Relaxed structures: InP

In InP, one In atom in 24 was replaced by Cu, Te or Bi. All runs used one cell of 48 atoms, in which the atoms and the lattice relaxed.

InP (P63mc), relaxed in vdW-DF3-opt2 (Quantum ESPRESSO):
{"group": "P6_3mc", "cell": {"a": 4.172, "c": 6.865}, "sites": [["In", "2b", "1/3", "2/3", 0.5], ["P", "2b", "1/3", "2/3", 0.8741]]}

InP (P63mc), relaxed in r2SCAN+D3(BJ) (our DFT code):
{"group": "P6_3mc", "cell": {"a": 4.149, "c": 6.815}, "sites": [["In", "2b", "1/3", "2/3", 0.4999], ["P", "2b", "1/3", "2/3", 0.8742]]}

InP (P63mc), relaxed in CAM-B3LYP (our DFT code):
{"group": "P6_3mc", "cell": {"a": 4.165, "c": 6.839}, "sites": [["In", "2b", "1/3", "2/3", 0.4998], ["P", "2b", "1/3", "2/3", 0.8743]]}

Cu substituting for In in InP (P63mc), 1 in 24, relaxed in r2SCAN (our DFT code):
{"group": "R3", "cell": {"a": 14.36, "c": 20.437}, "sites": [["Cu", "3a", 0, 0, 0.1676], ["In", "3a", 0, 0, 0.5004], ["In", "3a", 0, 0, 0.833], ["In", "9b", 0, 0.8324, 0.6665], ["In", "9b", 0.0001, 0.3328, 0.3329], ["In", "9b", 0.0003, 0.5003, 0.1665], ["In", "9b", 0.0061, 0.5042, 0.8319], ["In", "9b", 0.1622, 0.1621, 0.3318], ["In", "9b", 0.1653, 0.1652, 0.0037], ["In", "9b", 0.1679, 0.8288, 0.8332], ["P", "3a", 0, 0, 0.2806], ["P", "3a", 0, 0, 0.6252], ["P", "3a", 0, 0, 0.9576], ["P", "9b", 0.0003, 0.5013, 0.6254], ["P", "9b", 0.0007, 0.3335, 0.7914], ["P", "9b", 0.0009, 0.5009, 0.9573], ["P", "9b", 0.0017, 0.8327, 0.7915], ["P", "9b", 0.1511, 0.1508, 0.1285], ["P", "9b", 0.1669, 0.6684, 0.124], ["P", "9b", 0.1671, 0.8324, 0.625]]}

Cu substituting for In in InP (P63mc), 1 in 24, relaxed in PBEsol (our DFT code):
{"group": "R3", "cell": {"a": 14.286, "c": 20.321}, "sites": [["Cu", "3a", 0, 0, 0.0009], ["In", "3a", 0, 0, 0.3339], ["In", "3a", 0, 0, 0.6663], ["In", "9b", 0, 0.3326, 0.1661], ["In", "9b", 0.0003, 0.5002, 0.9998], ["In", "9b", 0.0064, 0.5046, 0.665], ["In", "9b", 0.1618, 0.1617, 0.1652], ["In", "9b", 0.1654, 0.1653, 0.8373], ["In", "9b", 0.1656, 0.6667, 0.1665], ["In", "9b", 0.1677, 0.8283, 0.6664], ["P", "3a", 0, 0, 0.1131], ["P", "3a", 0, 0, 0.4587], ["P", "3a", 0, 0, 0.7911], ["P", "9b", 0.0003, 0.5015, 0.4587], ["P", "9b", 0.0009, 0.3336, 0.6248], ["P", "9b", 0.0011, 0.501, 0.7905], ["P", "9b", 0.0017, 0.8327, 0.6248], ["P", "9b", 0.1499, 0.1497, 0.9621], ["P", "9b", 0.167, 0.6684, 0.9573], ["P", "9b", 0.1671, 0.8323, 0.4584]]}

Cu substituting for In in InP (P63mc), 1 in 24, relaxed in r2SCAN+D3(BJ) (our DFT code):
{"group": "R3", "cell": {"a": 14.292, "c": 20.345}, "sites": [["Cu", "3a", 0, 0, 0.0009], ["In", "3a", 0, 0, 0.3338], ["In", "3a", 0, 0, 0.6663], ["In", "9b", 0.0001, 0.3328, 0.1662], ["In", "9b", 0.0003, 0.5003, 0.9998], ["In", "9b", 0.0062, 0.5043, 0.6652], ["In", "9b", 0.1621, 0.162, 0.1651], ["In", "9b", 0.1653, 0.1652, 0.8371], ["In", "9b", 0.1657, 0.6667, 0.1665], ["In", "9b", 0.1678, 0.8287, 0.6665], ["P", "3a", 0, 0, 0.1138], ["P", "3a", 0, 0, 0.4586], ["P", "3a", 0, 0, 0.7909], ["P", "9b", 0.0004, 0.5014, 0.4587], ["P", "9b", 0.0007, 0.3335, 0.6247], ["P", "9b", 0.001, 0.5009, 0.7905], ["P", "9b", 0.0017, 0.8327, 0.6248], ["P", "9b", 0.1509, 0.1506, 0.9618], ["P", "9b", 0.1669, 0.6684, 0.9573], ["P", "9b", 0.1671, 0.8323, 0.4584]]}

Cu substituting for In in InP (P63mc), 1 in 24, relaxed in HSE06 (our DFT code):
{"group": "R3", "cell": {"a": 14.331, "c": 20.489}, "sites": [["Cu", "3a", 0, 0, 0.1693], ["In", "3a", 0, 0, 0.5008], ["In", "3a", 0, 0, 0.8327], ["In", "9b", 0.0004, 0.8347, 0.0031], ["In", "9b", 0.0007, 0.3339, 0.9996], ["In", "9b", 0.0067, 0.5042, 0.8325], ["In", "9b", 0.1621, 0.1617, 0.333], ["In", "9b", 0.1655, 0.6668, 0.3331], ["In", "9b", 0.1665, 0.8332, 0.5001], ["In", "9b", 0.1685, 0.8288, 0.8331], ["P", "3a", 0, 0, 0.2822], ["P", "3a", 0, 0, 0.6253], ["P", "3a", 0, 0, 0.9567], ["P", "9b", 0.0005, 0.3336, 0.7911], ["P", "9b", 0.0016, 0.5012, 0.9575], ["P", "9b", 0.0019, 0.8326, 0.7911], ["P", "9b", 0.1515, 0.1514, 0.1268], ["P", "9b", 0.1658, 0.8322, 0.9581], ["P", "9b", 0.1666, 0.6686, 0.1246], ["P", "9b", 0.1672, 0.8325, 0.6248]]}

Te substituting for In in InP (P63mc), 1 in 24, spin-polarized, relaxed in r2SCAN (our DFT code):
{"group": "R3", "cell": {"a": 14.502, "c": 20.59}, "sites": [["In", "3a", 0, 0, 0.3335], ["In", "3a", 0, 0, 0.6696], ["In", "9b", 0, 0.8351, 0.167], ["In", "9b", 0, 0.8342, 0.5009], ["In", "9b", 0.0001, 0.3334, 0.8337], ["In", "9b", 0.0005, 0.5003, 0], ["In", "9b", 0.0043, 0.5009, 0.3342], ["In", "9b", 0.1632, 0.6667, 0.4982], ["In", "9b", 0.1683, 0.3382, 0.0022], ["P", "3a", 0, 0, 0.1263], ["P", "3a", 0, 0, 0.4585], ["P", "3a", 0, 0, 0.7949], ["P", "9b", 0.0004, 0.8184, 0.9556], ["P", "9b", 0.0005, 0.3335, 0.9585], ["P", "9b", 0.0011, 0.8348, 0.292], ["P", "9b", 0.0018, 0.5002, 0.1247], ["P", "9b", 0.1657, 0.1643, 0.6258], ["P", "9b", 0.1664, 0.8329, 0.1265], ["P", "9b", 0.1669, 0.335, 0.7915], ["Te", "3a", 0, 0, 0.9771]]}

Te substituting for In in InP (P63mc), 1 in 24, spin-polarized, relaxed in PBEsol (our DFT code):
{"group": "R3", "cell": {"a": 14.439, "c": 20.456}, "sites": [["In", "3a", 0, 0, 0.3335], ["In", "3a", 0, 0, 0.6703], ["In", "9b", 0.0001, 0.8343, 0.501], ["In", "9b", 0.0002, 0.8355, 0.1661], ["In", "9b", 0.0002, 0.3335, 0.167], ["In", "9b", 0.0007, 0.5007, 0], ["In", "9b", 0.0046, 0.5008, 0.3345], ["In", "9b", 0.1632, 0.6668, 0.4985], ["In", "9b", 0.1683, 0.3389, 0.0021], ["P", "3a", 0, 0, 0.1228], ["P", "3a", 0, 0, 0.4585], ["P", "3a", 0, 0, 0.7961], ["P", "9b", 0, 0.333, 0.2919], ["P", "9b", 0.0004, 0.8187, 0.9561], ["P", "9b", 0.0011, 0.8351, 0.2914], ["P", "9b", 0.0019, 0.5004, 0.1248], ["P", "9b", 0.1656, 0.1642, 0.6261], ["P", "9b", 0.1665, 0.8327, 0.1264], ["P", "9b", 0.1667, 0.3348, 0.7919], ["Te", "3a", 0, 0, 0.9785]]}

Te substituting for In in InP (P63mc), 1 in 24, spin-polarized, relaxed in r2SCAN+D3(BJ) (our DFT code):
{"group": "R3", "cell": {"a": 14.436, "c": 20.491}, "sites": [["In", "3a", 0, 0, 0.3335], ["In", "3a", 0, 0, 0.6699], ["In", "9b", 0, 0.8354, 0.1667], ["In", "9b", 0, 0.3333, 0.1671], ["In", "9b", 0.0001, 0.8342, 0.501], ["In", "9b", 0.0006, 0.5004, 0], ["In", "9b", 0.0045, 0.5009, 0.3344], ["In", "9b", 0.1631, 0.6667, 0.4984], ["In", "9b", 0.1683, 0.3384, 0.0023], ["P", "3a", 0, 0, 0.1252], ["P", "3a", 0, 0, 0.4585], ["P", "3a", 0, 0, 0.7953], ["P", "9b", 0.0004, 0.8181, 0.9558], ["P", "9b", 0.0005, 0.3335, 0.9585], ["P", "9b", 0.0011, 0.8349, 0.2918], ["P", "9b", 0.0018, 0.5003, 0.1246], ["P", "9b", 0.1656, 0.1641, 0.6259], ["P", "9b", 0.1664, 0.8328, 0.1265], ["P", "9b", 0.1668, 0.3349, 0.7916], ["Te", "3a", 0, 0, 0.9767]]}

Te substituting for In in InP (P63mc), 1 in 24, spin-polarized, relaxed in CAM-B3LYP (our DFT code):
{"group": "R3", "cell": {"a": 14.499, "c": 20.558}, "sites": [["In", "3a", 0, 0, 0.4998], ["In", "3a", 0, 0, 0.8361], ["In", "9b", 0.0001, 0.8334, 0.3335], ["In", "9b", 0.0001, 0.3334, 0.667], ["In", "9b", 0.0001, 0.8344, 0.6674], ["In", "9b", 0.0003, 0.5, 0.1667], ["In", "9b", 0.0046, 0.5015, 0.5007], ["In", "9b", 0.1634, 0.6669, 0.6654], ["In", "9b", 0.1687, 0.3382, 0.1684], ["P", "3a", 0, 0, 0.2961], ["P", "3a", 0, 0, 0.6249], ["P", "3a", 0, 0, 0.9614], ["P", "9b", 0, 0.3337, 0.7919], ["P", "9b", 0.0002, 0.8183, 0.1227], ["P", "9b", 0.0014, 0.835, 0.4586], ["P", "9b", 0.0016, 0.5003, 0.2914], ["P", "9b", 0.1656, 0.1639, 0.7924], ["P", "9b", 0.1665, 0.3343, 0.9581], ["P", "9b", 0.1669, 0.8329, 0.2927], ["Te", "3a", 0, 0, 0.1439]]}

Te substituting for In in InP (P63mc), 1 in 24, spin-polarized, relaxed in HSE06 (our DFT code):
{"group": "R3", "cell": {"a": 14.496, "c": 20.543}, "sites": [["In", "3a", 0, 0, 0.4999], ["In", "3a", 0, 0, 0.8363], ["In", "9b", 0, 0.8349, 0.3334], ["In", "9b", 0, 0.3334, 0.3336], ["In", "9b", 0, 0.8342, 0.6675], ["In", "9b", 0.0005, 0.5003, 0.1666], ["In", "9b", 0.0043, 0.501, 0.5009], ["In", "9b", 0.1633, 0.6667, 0.6651], ["In", "9b", 0.1683, 0.3381, 0.1687], ["P", "3a", 0, 0, 0.293], ["P", "3a", 0, 0, 0.6251], ["P", "3a", 0, 0, 0.9618], ["P", "9b", 0.0003, 0.819, 0.1226], ["P", "9b", 0.0004, 0.3335, 0.1253], ["P", "9b", 0.0011, 0.8348, 0.4586], ["P", "9b", 0.0017, 0.5003, 0.2914], ["P", "9b", 0.1657, 0.1642, 0.7925], ["P", "9b", 0.1665, 0.8329, 0.2931], ["P", "9b", 0.1668, 0.3347, 0.9583], ["Te", "3a", 0, 0, 0.1437]]}

Bi substituting for In in InP (P63mc), 1 in 24, relaxed in r2SCAN (our DFT code):
{"group": "R3", "cell": {"a": 14.504, "c": 20.604}, "sites": [["Bi", "3a", 0, 0, 0.9985], ["In", "3a", 0, 0, 0.333], ["In", "3a", 0, 0, 0.6679], ["In", "9b", 0, 0.8339, 0.5002], ["In", "9b", 0.0002, 0.831, 0.8311], ["In", "9b", 0.0004, 0.3335, 0.8333], ["In", "9b", 0.0036, 0.5017, 0.3325], ["In", "9b", 0.1651, 0.6668, 0.8349], ["In", "9b", 0.1661, 0.3335, 0.3333], ["In", "9b", 0.1684, 0.8316, 0.0008], ["P", "3a", 0, 0, 0.1328], ["P", "3a", 0, 0, 0.458], ["P", "3a", 0, 0, 0.793], ["P", "9b", 0.0002, 0.334, 0.6247], ["P", "9b", 0.0004, 0.8204, 0.9546], ["P", "9b", 0.0011, 0.4998, 0.1245], ["P", "9b", 0.0015, 0.8347, 0.2925], ["P", "9b", 0.1659, 0.1641, 0.625], ["P", "9b", 0.1665, 0.8331, 0.1254], ["P", "9b", 0.1668, 0.3345, 0.7904]]}

Bi substituting for In in InP (P63mc), 1 in 24, relaxed in PBEsol (our DFT code):
{"group": "R3", "cell": {"a": 14.431, "c": 20.499}, "sites": [["Bi", "3a", 0, 0, 0.1651], ["In", "3a", 0, 0, 0.4996], ["In", "3a", 0, 0, 0.8345], ["In", "9b", 0, 0.8339, 0.6669], ["In", "9b", 0.0002, 0.8311, 0.9977], ["In", "9b", 0.0004, 0.3335, 0], ["In", "9b", 0.0034, 0.5015, 0.4992], ["In", "9b", 0.165, 0.6668, 0.0016], ["In", "9b", 0.1662, 0.3335, 0.4999], ["In", "9b", 0.1682, 0.3367, 0.1676], ["P", "3a", 0, 0, 0.2994], ["P", "3a", 0, 0, 0.6246], ["P", "3a", 0, 0, 0.9596], ["P", "9b", 0.0001, 0.3339, 0.7914], ["P", "9b", 0.0004, 0.8207, 0.1212], ["P", "9b", 0.0011, 0.4998, 0.2912], ["P", "9b", 0.0015, 0.8346, 0.4592], ["P", "9b", 0.166, 0.1642, 0.7916], ["P", "9b", 0.1665, 0.8331, 0.2921], ["P", "9b", 0.1668, 0.3345, 0.9571]]}

Bi substituting for In in InP (P63mc), 1 in 24, relaxed in vdW-DF3-opt2 (Quantum ESPRESSO):
{"group": "R3", "cell": {"a": 14.515, "c": 20.678}, "sites": [["Bi", "3a", 0, 0, 0.9987], ["In", "3a", 0, 0, 0.3332], ["In", "3a", 0, 0, 0.6678], ["In", "9b", 0, 0.8339, 0.5003], ["In", "9b", 0.0002, 0.8311, 0.8309], ["In", "9b", 0.0005, 0.3335, 0.8334], ["In", "9b", 0.0033, 0.5014, 0.3326], ["In", "9b", 0.165, 0.6668, 0.8352], ["In", "9b", 0.1662, 0.3335, 0.3334], ["In", "9b", 0.1681, 0.3366, 0.0011], ["P", "3a", 0, 0, 0.1328], ["P", "3a", 0, 0, 0.4579], ["P", "3a", 0, 0, 0.7927], ["P", "9b", 0.0001, 0.334, 0.6246], ["P", "9b", 0.0005, 0.8208, 0.9543], ["P", "9b", 0.0012, 0.4998, 0.1244], ["P", "9b", 0.0014, 0.8345, 0.2926], ["P", "9b", 0.166, 0.1643, 0.6249], ["P", "9b", 0.1665, 0.8332, 0.1254], ["P", "9b", 0.1669, 0.3347, 0.7903]]}

Bi substituting for In in InP (P63mc), 1 in 24, relaxed in r2SCAN+D3(BJ) (our DFT code):
{"group": "R3", "cell": {"a": 14.436, "c": 20.511}, "sites": [["Bi", "3a", 0, 0, 0.165], ["In", "3a", 0, 0, 0.4997], ["In", "3a", 0, 0, 0.8346], ["In", "9b", 0, 0.834, 0.6669], ["In", "9b", 0.0002, 0.831, 0.9977], ["In", "9b", 0.0004, 0.3335, 0], ["In", "9b", 0.0036, 0.5016, 0.4992], ["In", "9b", 0.1651, 0.6669, 0.0016], ["In", "9b", 0.1662, 0.3335, 0.4999], ["In", "9b", 0.1684, 0.3368, 0.1676], ["P", "3a", 0, 0, 0.2993], ["P", "3a", 0, 0, 0.6246], ["P", "3a", 0, 0, 0.9597], ["P", "9b", 0.0001, 0.334, 0.7913], ["P", "9b", 0.0004, 0.8202, 0.1212], ["P", "9b", 0.0012, 0.4998, 0.2911], ["P", "9b", 0.0015, 0.8347, 0.4592], ["P", "9b", 0.1659, 0.164, 0.7917], ["P", "9b", 0.1665, 0.8331, 0.2921], ["P", "9b", 0.1667, 0.3345, 0.957]]}

Bi substituting for In in InP (P63mc), 1 in 24, relaxed in CAM-B3LYP (our DFT code):
{"group": "R3", "cell": {"a": 14.494, "c": 20.581}, "sites": [["Bi", "3a", 0, 0, 0.165], ["In", "3a", 0, 0, 0.4997], ["In", "3a", 0, 0, 0.8345], ["In", "9b", 0.0001, 0.8309, 0.998], ["In", "9b", 0.0003, 0.3335, 0.9999], ["In", "9b", 0.0038, 0.5019, 0.4993], ["In", "9b", 0.1652, 0.6667, 0.0015], ["In", "9b", 0.166, 0.3335, 0.4999], ["In", "9b", 0.1661, 0.166, 0.6668], ["In", "9b", 0.1682, 0.8313, 0.1673], ["P", "3a", 0, 0, 0.2994], ["P", "3a", 0, 0, 0.6246], ["P", "3a", 0, 0, 0.9596], ["P", "9b", 0.0003, 0.8199, 0.1214], ["P", "9b", 0.0003, 0.334, 0.7914], ["P", "9b", 0.0011, 0.4999, 0.2911], ["P", "9b", 0.0017, 0.8348, 0.4591], ["P", "9b", 0.1659, 0.1639, 0.7916], ["P", "9b", 0.1666, 0.8331, 0.292], ["P", "9b", 0.1668, 0.3344, 0.9572]]}

Bi substituting for In in InP (P63mc), 1 in 24, relaxed in HSE06 (our DFT code):
{"group": "R3", "cell": {"a": 14.498, "c": 20.559}, "sites": [["Bi", "3a", 0, 0, 0.1649], ["In", "3a", 0, 0, 0.4995], ["In", "3a", 0, 0, 0.8345], ["In", "9b", 0.0001, 0.831, 0.9979], ["In", "9b", 0.0003, 0.3335, 0.9999], ["In", "9b", 0.0037, 0.5018, 0.4992], ["In", "9b", 0.1651, 0.6668, 0.0014], ["In", "9b", 0.166, 0.166, 0.6668], ["In", "9b", 0.1662, 0.3335, 0.4999], ["In", "9b", 0.1684, 0.8315, 0.1674], ["P", "3a", 0, 0, 0.2992], ["P", "3a", 0, 0, 0.6246], ["P", "3a", 0, 0, 0.9598], ["P", "9b", 0.0002, 0.334, 0.7915], ["P", "9b", 0.0003, 0.8204, 0.1216], ["P", "9b", 0.0011, 0.4999, 0.2912], ["P", "9b", 0.0016, 0.8347, 0.4591], ["P", "9b", 0.1659, 0.164, 0.7917], ["P", "9b", 0.1666, 0.8331, 0.2921], ["P", "9b", 0.1667, 0.3343, 0.9572]]}
